Relaxed structures: CeAg2In

The In and Ce atoms of CeAg2In were arranged in different patterns on the sites that they share. All patterns used one cell of 16 atoms with 8 of these sites, and the atoms and the lattice relaxed.

CeAg2In (Fm-3m), spin-polarized, relaxed in PBEsol (GPAW):
{"group": "Fm-3m", "cell": {"a": 6.994}, "sites": [["Ag", "8c", 0.25, 0.25, 0.25], ["Ce", "4a", 0, 0, 0], ["In", "4b", 0, 0, 0.5]]}

CeAg2In (Fm-3m), spin-polarized, relaxed in OFR2 (VASP) (doubtful):
{"group": "Fm-3m", "cell": {"a": 7.043}, "sites": [["Ag", "8c", 0.25, 0.25, 0.25], ["Ce", "4a", 0, 0, 0], ["In", "4b", 0, 0, 0.5]]}
